Relaxed structures: Cu11Sb3

One point defect at a time was put into Cu11Sb3: Sb vacancy (site 1 of 3); Cu-on-Sb antisite (site 1 of 3); Sb vacancy (site 2 of 3). The perfect cell has 28 atoms. Its lattice was held, and the atoms relaxed.

A neutral Sb vacancy (site 1 of 3) in Cu11Sb3 (Pm), 28-atom cell, relaxed in r2SCAN:
27
Lattice="-4.2121 0.0006 4.8663 4.2121 0.0006 4.8663 0 9.5714 -2.4319" pbc="T T T"
Sb -0.023 2.712 0.239
Cu -0.01 5.456 0.239
Cu -0.03 8.197 0.155
Cu -2.106 8.342 1.499
Cu 2.106 8.212 1.703
Cu -2.106 5.422 1.768
Cu 2.106 5.379 1.76
Cu 2.106 2.843 1.984
Cu -2.106 2.852 1.954
Cu -0.007 9.567 2.322
Cu -0.064 1.347 2.593
Cu 0.003 4.11 2.682
Sb 0.015 6.861 2.651
Cu -2.106 1.329 3.997
Cu 2.106 1.343 4.144
Cu -2.106 4.143 4.215
Cu 2.106 4.198 4.19
Cu -2.106 6.685 4.399
Cu 2.106 6.761 4.372
Cu 0.03 8.198 5.022
Sb 0.023 2.712 5.106
Cu 0.01 5.456 5.105
Sb -2.106 0.008 6.631
Cu 0.007 9.568 7.188
Cu 0.064 1.348 7.459
Cu -0.003 4.111 7.548
Sb -0.015 6.861 7.518

A neutral Sb vacancy (site 1 of 3) in Cu11Sb3 (Pm), 28-atom cell, relaxed in PBEsol:
27
Lattice="-4.1924 0.0021 4.8343 4.1924 0.0021 4.8343 0 9.5008 -2.413" pbc="T T T"
Sb -0.007 2.7 0.23
Cu -0.008 5.426 0.224
Cu -0.036 8.159 0.157
Cu -2.096 8.273 1.516
Cu 2.096 5.33 1.745
Cu -2.096 5.364 1.73
Cu 2.096 8.162 1.727
Cu -2.096 2.801 1.922
Cu 2.096 2.799 1.987
Cu 0.011 9.498 2.356
Cu -0.067 1.317 2.573
Cu 0 4.071 2.649
Sb 0.002 6.803 2.631
Cu -2.096 1.315 3.983
Cu 2.096 1.329 4.147
Cu -2.096 4.142 4.157
Cu 2.096 4.175 4.157
Cu 2.096 6.737 4.33
Cu -2.096 6.676 4.392
Cu 0.036 8.161 4.991
Sb 0.007 2.702 5.064
Cu 0.008 5.428 5.058
Sb -2.096 0.009 6.563
Cu -0.011 9.501 7.19
Cu 0.067 1.319 7.407
Cu 0 4.073 7.484
Sb -0.002 6.805 7.465

A neutral Cu-on-Sb antisite (site 1 of 3) in Cu11Sb3 (Pm), 28-atom cell, relaxed in r2SCAN:
28
Lattice="-4.2121 0.0006 4.8663 4.2121 0.0006 4.8663 0 9.5714 -2.4319" pbc="T T T"
Cu -0.043 0.002 0.082
Sb 0.055 2.774 0.172
Cu 0.002 5.495 0.151
Cu -0.066 8.251 0.192
Cu -2.106 5.323 1.604
Cu -2.106 8.308 1.598
Cu 2.106 5.33 1.714
Cu -2.106 2.731 1.862
Cu 2.106 8.24 1.873
Cu 2.106 2.759 2.056
Cu -0.066 1.32 2.617
Cu -0.002 4.072 2.583
Sb -0.032 6.798 2.612
Cu -2.106 1.252 4.019
Cu -2.106 4.285 4.032
Cu 2.106 4.219 4.126
Cu 2.106 9.57 4.147
Cu 2.106 1.346 4.309
Cu 2.106 6.841 4.31
Sb -2.106 9.568 4.269
Cu -2.106 6.817 4.509
Cu 0.043 0.002 4.949
Sb -0.055 2.775 5.038
Cu -0.002 5.495 5.017
Cu 0.066 8.252 5.059
Cu 0.002 4.072 7.449
Cu 0.066 1.32 7.484
Sb 0.032 6.799 7.478

A neutral Cu-on-Sb antisite (site 1 of 3) in Cu11Sb3 (Pm), 28-atom cell, relaxed in PBEsol:
28
Lattice="-4.1924 0.0021 4.8343 4.1924 0.0021 4.8343 0 9.5008 -2.413" pbc="T T T"
Cu -0.049 0.001 0.072
Sb 0.057 2.75 0.179
Cu 0.002 5.455 0.16
Cu -0.06 8.19 0.19
Cu -2.096 5.283 1.605
Cu -2.096 8.245 1.594
Cu 2.096 5.29 1.706
Cu 2.096 8.173 1.847
Cu -2.096 2.706 1.859
Cu 2.096 2.738 2.045
Cu -0.06 1.311 2.598
Cu -0.004 4.043 2.575
Sb -0.036 6.754 2.603
Cu -2.096 1.251 3.999
Cu -2.096 4.252 4.017
Cu 2.096 4.195 4.105
Cu 2.096 9.502 4.112
Sb -2.096 9.5 4.208
Cu 2.096 1.342 4.264
Cu 2.096 6.798 4.291
Cu -2.096 6.77 4.477
Cu 0.049 0.003 4.906
Sb -0.057 2.752 5.013
Cu -0.002 5.457 4.994
Cu 0.06 8.192 5.024
Cu 0.06 1.313 7.433
Cu 0.004 4.045 7.409
Sb 0.036 6.756 7.437

A neutral Sb vacancy (site 2 of 3) in Cu11Sb3 (Pm), 28-atom cell, relaxed in r2SCAN:
27
Lattice="-4.2121 0.0006 4.8663 4.2121 0.0006 4.8663 0 9.5714 -2.4319" pbc="T T T"
Cu 0 5.21 0.248
Cu 0 8.179 0.179
Cu -2.12 8.211 1.592
Cu 2.12 8.211 1.592
Cu -2.118 5.317 1.718
Cu 2.118 5.317 1.718
Cu -2.095 2.835 1.964
Cu 2.095 2.835 1.964
Cu 0 9.54 2.387
Cu 0 4.078 2.552
Sb 0 6.773 2.595
Cu 0 1.508 2.692
Cu -2.155 1.459 4.157
Cu 2.155 1.459 4.157
Cu -2.113 4.127 4.198
Cu 2.113 4.127 4.198
Cu -2.166 6.66 4.37
Cu 2.166 6.66 4.37
Cu 0 5.515 5.028
Cu 0 8.219 4.985
Sb 0 2.815 5.096
Sb -2.153 0.115 6.563
Sb 2.153 0.115 6.563
Sb 0 6.772 7.461
Cu 0 1.517 7.617
Cu 0 4.032 7.696
Cu 0 0.046 9.623

A neutral Sb vacancy (site 2 of 3) in Cu11Sb3 (Pm), 28-atom cell, relaxed in PBEsol:
27
Lattice="-4.1924 0.0021 4.8343 4.1924 0.0021 4.8343 0 9.5008 -2.413" pbc="T T T"
Cu 0 5.182 0.248
Cu 0 8.105 0.21
Cu -2.112 8.169 1.635
Cu 2.112 8.169 1.635
Cu -2.111 5.283 1.726
Cu 2.111 5.283 1.726
Cu -2.071 2.809 1.893
Cu 2.071 2.809 1.893
Cu 0 4.039 2.538
Cu 0 1.468 2.596
Sb 0 6.721 2.611
Cu -2.157 1.484 4.103
Cu 2.157 1.484 4.103
Cu -2.102 4.111 4.157
Cu 2.102 4.111 4.157
Cu -2.14 6.639 4.382
Cu 2.14 6.639 4.382
Cu 0 0.006 4.76
Sb 0 2.777 5.038
Cu 0 5.458 5.024
Cu 0 8.142 5.017
Sb -2.129 0.078 6.504
Sb 2.129 0.078 6.504
Cu 0 1.463 7.507
Sb 0 6.711 7.465
Cu 0 3.974 7.625
Cu 0 0.108 9.589
